Relaxed structures: YRh4Ge2

Films of YRh4Ge2 with (001) faces were cut to different thicknesses. Each has the bulk's composition, and bare surfaces. Indices refer to the conventional cell of the ordered crystal (P42/mnm). The in-plane lattice was held at the bulk's, and all atoms relaxed.

The (001) surface of YRh4Ge2 (P42/mnm), 3.8 Å film, relaxed in r2SCAN:
14
Lattice="7.6586 0 0 0 7.6586 0 0 0 14.9225" pbc="T T F"
Ge 6.012 1.646 6.221
Ge 1.646 6.012 6.221
Rh 2.412 0.595 6.737
Rh 0.595 2.412 6.737
Rh 7.063 5.246 6.737
Rh 5.246 7.063 6.737
Y 3.829 3.829 6.765
Y 0 0 8.157
Rh 4.425 1.417 8.186
Rh 6.242 3.234 8.186
Rh 1.417 4.425 8.186
Rh 3.234 6.242 8.186
Ge 2.183 2.183 8.702
Ge 5.475 5.475 8.702

The (001) surface of YRh4Ge2 (P42/mnm), 3.8 Å film, relaxed in PBEsol:
14
Lattice="7.5959 0 0 0 7.5959 0 0 0 14.9225" pbc="T T F"
Ge 5.969 1.627 6.209
Ge 1.627 5.969 6.209
Rh 2.417 0.608 6.727
Rh 0.608 2.417 6.727
Rh 6.988 5.179 6.727
Rh 5.179 6.988 6.727
Y 3.798 3.798 6.79
Y 0 0 8.133
Rh 4.406 1.381 8.196
Rh 6.215 3.19 8.196
Rh 1.381 4.406 8.196
Rh 3.19 6.215 8.196
Ge 2.171 2.171 8.714
Ge 5.425 5.425 8.714

The (001) surface of YRh4Ge2 (P42/mnm), 5.8 Å film, relaxed in r2SCAN:
21
Lattice="7.6586 0 0 0 7.6586 0 0 0 16.845" pbc="T T F"
Ge 6.002 1.657 6.445
Ge 1.657 6.002 6.445
Rh 2.507 0.578 6.589
Rh 0.578 2.507 6.589
Rh 7.08 5.151 6.589
Rh 5.151 7.08 6.589
Y 3.829 3.829 6.696
Y 0 0 8.423
Rh 4.38 1.309 8.423
Ge 2.095 2.095 8.423
Rh 6.35 3.279 8.423
Rh 1.309 4.38 8.423
Ge 5.564 5.564 8.423
Rh 3.279 6.35 8.423
Y 3.829 3.829 10.149
Rh 2.507 0.578 10.256
Rh 0.578 2.507 10.256
Rh 7.08 5.151 10.256
Rh 5.151 7.08 10.256
Ge 6.002 1.657 10.4
Ge 1.657 6.002 10.4

The (001) surface of YRh4Ge2 (P42/mnm), 5.8 Å film, relaxed in PBEsol:
21
Lattice="7.5959 0 0 0 7.5959 0 0 0 16.845" pbc="T T F"
Ge 5.969 1.627 6.435
Ge 1.627 5.969 6.435
Rh 2.513 0.592 6.586
Rh 0.592 2.513 6.586
Rh 7.004 5.083 6.586
Rh 5.083 7.004 6.586
Y 3.798 3.798 6.702
Y 0 0 8.423
Rh 4.367 1.277 8.423
Ge 2.086 2.086 8.423
Rh 6.319 3.229 8.423
Rh 1.277 4.367 8.423
Ge 5.51 5.51 8.423
Rh 3.229 6.319 8.423
Y 3.798 3.798 10.143
Rh 2.513 0.592 10.259
Rh 0.592 2.513 10.259
Rh 7.004 5.083 10.259
Rh 5.083 7.004 10.259
Ge 5.969 1.627 10.41
Ge 1.627 5.969 10.41

The (001) surface of YRh4Ge2 (P42/mnm), 7.7 Å film, relaxed in r2SCAN:
28
Lattice="7.6586 0 0 0 7.6586 0 0 0 18.7676" pbc="T T F"
Ge 5.954 1.705 6.361
Ge 1.705 5.954 6.361
Rh 2.462 0.584 6.616
Rh 0.584 2.462 6.616
Rh 7.074 5.197 6.616
Rh 5.197 7.074 6.616
Y 3.829 3.829 6.834
Y 0 0 8.224
Rh 4.379 1.293 8.335
Rh 6.366 3.279 8.335
Rh 1.293 4.379 8.335
Rh 3.279 6.366 8.335
Ge 2.092 2.092 8.544
Ge 5.567 5.567 8.544
Ge 5.921 1.738 10.223
Ge 1.738 5.921 10.223
Rh 2.536 0.55 10.433
Rh 0.55 2.536 10.433
Rh 7.108 5.122 10.433
Rh 5.122 7.108 10.433
Y 3.829 3.829 10.543
Y 0 0 11.933
Rh 4.414 1.368 12.152
Rh 6.291 3.245 12.152
Rh 1.368 4.414 12.152
Rh 3.245 6.291 12.152
Ge 2.124 2.124 12.406
Ge 5.534 5.534 12.406

The (001) surface of YRh4Ge2 (P42/mnm), 7.7 Å film, relaxed in PBEsol:
28
Lattice="7.5959 0 0 0 7.5959 0 0 0 18.7676" pbc="T T F"
Ge 5.919 1.677 6.353
Ge 1.677 5.919 6.353
Rh 2.469 0.598 6.609
Rh 0.598 2.469 6.609
Rh 6.998 5.127 6.609
Rh 5.127 6.998 6.609
Y 3.798 3.798 6.837
Y 0 0 8.234
Rh 4.362 1.261 8.343
Rh 6.335 3.234 8.343
Rh 1.261 4.362 8.343
Rh 3.234 6.335 8.343
Ge 2.082 2.082 8.539
Ge 5.514 5.514 8.539
Ge 5.88 1.716 10.228
Ge 1.716 5.88 10.228
Rh 2.537 0.564 10.425
Rh 0.564 2.537 10.425
Rh 7.032 5.059 10.425
Rh 5.059 7.032 10.425
Y 3.798 3.798 10.533
Y 0 0 11.93
Rh 4.396 1.329 12.158
Rh 6.267 3.2 12.158
Rh 1.329 4.396 12.158
Rh 3.2 6.267 12.158
Ge 2.121 2.121 12.414
Ge 5.475 5.475 12.414

The (001) surface of YRh4Ge2 (P42/mnm), 9.6 Å film, relaxed in r2SCAN:
35
Lattice="7.6586 0 0 0 7.6586 0 0 0 20.6901" pbc="T T F"
Ge 5.988 1.67 6.403
Ge 1.67 5.988 6.403
Rh 2.496 0.584 6.616
Rh 0.584 2.496 6.616
Rh 7.074 5.162 6.616
Rh 5.162 7.074 6.616
Y 3.829 3.829 6.767
Y 0 0 8.354
Rh 4.39 1.303 8.359
Rh 6.356 3.268 8.359
Rh 1.303 4.39 8.359
Rh 3.268 6.356 8.359
Ge 2.089 2.089 8.497
Ge 5.569 5.569 8.497
Rh 2.58 0.553 10.345
Ge 5.926 1.732 10.345
Rh 0.553 2.58 10.345
Y 3.829 3.829 10.345
Rh 7.106 5.079 10.345
Ge 1.732 5.926 10.345
Rh 5.079 7.106 10.345
Ge 2.089 2.089 12.193
Ge 5.569 5.569 12.193
Y 0 0 12.336
Rh 4.39 1.303 12.332
Rh 6.356 3.268 12.332
Rh 1.303 4.39 12.332
Rh 3.268 6.356 12.332
Y 3.829 3.829 13.923
Rh 2.496 0.584 14.074
Rh 0.584 2.496 14.074
Rh 7.074 5.162 14.074
Rh 5.162 7.074 14.074
Ge 5.988 1.67 14.287
Ge 1.67 5.988 14.287

The (001) surface of YRh4Ge2 (P42/mnm), 9.6 Å film, relaxed in PBEsol:
35
Lattice="7.5959 0 0 0 7.5959 0 0 0 20.6901" pbc="T T F"
Ge 5.957 1.639 6.394
Ge 1.639 5.957 6.394
Rh 2.5 0.598 6.608
Rh 0.598 2.5 6.608
Rh 6.998 5.096 6.608
Rh 5.096 6.998 6.608
Y 3.798 3.798 6.779
Y 0 0 8.368
Rh 4.372 1.269 8.362
Rh 6.327 3.223 8.362
Rh 1.269 4.372 8.362
Rh 3.223 6.327 8.362
Ge 2.077 2.077 8.497
Ge 5.519 5.519 8.497
Rh 2.577 0.561 10.345
Ge 5.881 1.715 10.345
Rh 0.561 2.577 10.345
Y 3.798 3.798 10.345
Rh 7.035 5.019 10.345
Ge 1.715 5.881 10.345
Rh 5.019 7.035 10.345
Ge 2.077 2.077 12.193
Ge 5.519 5.519 12.193
Y 0 0 12.322
Rh 4.372 1.269 12.328
Rh 6.327 3.223 12.328
Rh 1.269 4.372 12.328
Rh 3.223 6.327 12.328
Y 3.798 3.798 13.911
Rh 2.5 0.598 14.082
Rh 0.598 2.5 14.082
Rh 6.998 5.096 14.082
Rh 5.096 6.998 14.082
Ge 5.957 1.639 14.296
Ge 1.639 5.957 14.296
